Relaxed structures: Cu2SiO4

In Cu2SiO4, every Si atom was replaced by Ge or Sn. Each began in the structure of Cu2SiO4, and the atoms and the lattice relaxed within its symmetry.

Cu2SiO4 (I-42m), spin-polarized, not the ground state, relaxed in r2SCAN (VASP):
{"group": "I-42m", "cell": {"a": 5.072, "c": 6.218}, "sites": [["Cu", "4d", 0, 0.5, 0.25], ["O", "8i", 0.1886, 0.1886, 0.6483], ["Si", "2b", 0, 0, 0.5]]}

Cu2SiO4 (I-42m), spin-polarized, not the ground state, relaxed in PBEsol (GPAW) (doubtful):
{"group": "I-42m", "cell": {"a": 5.147, "c": 5.925}, "sites": [["Cu", "4d", 0, 0.5, 0.25], ["O", "8i", 0.1879, 0.1879, 0.6577], ["Si", "2b", 0, 0, 0.5]]}

Cu2SiO4 (I-42m), spin-polarized, not the ground state, relaxed in PBEsol+U (VASP):
{"group": "I-42m", "cell": {"a": 5.011, "c": 6.322}, "sites": [["Cu", "4d", 0, 0.5, 0.25], ["O", "8i", 0.1921, 0.1921, 0.6464], ["Si", "2b", 0, 0, 0.5]]}

Cu2GeO4 (I-42m), relaxed in r2SCAN (VASP):
{"group": "I-42m", "cell": {"a": 5.236, "c": 5.931}, "sites": [["Cu", "4d", 0, 0.5, 0.25], ["Ge", "2b", 0, 0, 0.5], ["O", "8i", 0.1943, 0.1943, 0.6749]]}

Cu2GeO4 (I-42m), relaxed in PBEsol (GPAW):
{"group": "I-42m", "cell": {"a": 5.248, "c": 5.907}, "sites": [["Cu", "4d", 0, 0.5, 0.25], ["Ge", "2b", 0, 0, 0.5], ["O", "8i", 0.1968, 0.1968, 0.6758]]}

Cu2GeO4 (I-42m), relaxed in PBEsol+U (VASP):
{"group": "I-42m", "cell": {"a": 5.188, "c": 5.922}, "sites": [["Cu", "4d", 0, 0.5, 0.25], ["Ge", "2b", 0, 0, 0.5], ["O", "8i", 0.197, 0.197, 0.6755]]}

Cu2SnO4 (I-42m), relaxed in PBEsol (GPAW):
{"group": "I-42m", "cell": {"a": 5.35, "c": 5.997}, "sites": [["Cu", "4d", 0, 0.5, 0.25], ["O", "8i", 0.2117, 0.2117, 0.6968], ["Sn", "2b", 0, 0, 0.5]]}

Cu2SnO4 (I-42m), relaxed in PBEsol+U (VASP):
{"group": "I-42m", "cell": {"a": 5.299, "c": 6.007}, "sites": [["Cu", "4d", 0, 0.5, 0.25], ["O", "8i", 0.214, 0.214, 0.6984], ["Sn", "2b", 0, 0, 0.5]]}

Cu2GeO4 (I-42m), held on the lattice of Cu2SiO4, relaxed in r2SCAN (VASP):
{"group": "I-42m", "cell": {"a": 5.072, "c": 6.218}, "sites": [["Cu", "4d", 0, 0.5, 0.25], ["Ge", "2b", 0, 0, 0.5], ["O", "8i", 0.2, 0.2, 0.6642]]}

Cu2GeO4 (I-42m), held on the lattice of Cu2SiO4, relaxed in PBEsol (GPAW):
{"group": "I-42m", "cell": {"a": 5.147, "c": 5.925}, "sites": [["Cu", "4d", 0, 0.5, 0.25], ["Ge", "2b", 0, 0, 0.5], ["O", "8i", 0.2001, 0.2001, 0.6735]]}

Cu2GeO4 (I-42m), held on the lattice of Cu2SiO4, relaxed in PBEsol+U (VASP):
{"group": "I-42m", "cell": {"a": 5.011, "c": 6.319}, "sites": [["Cu", "4d", 0, 0.5, 0.25], ["Ge", "2b", 0, 0, 0.5], ["O", "8i", 0.2036, 0.2036, 0.6616]]}
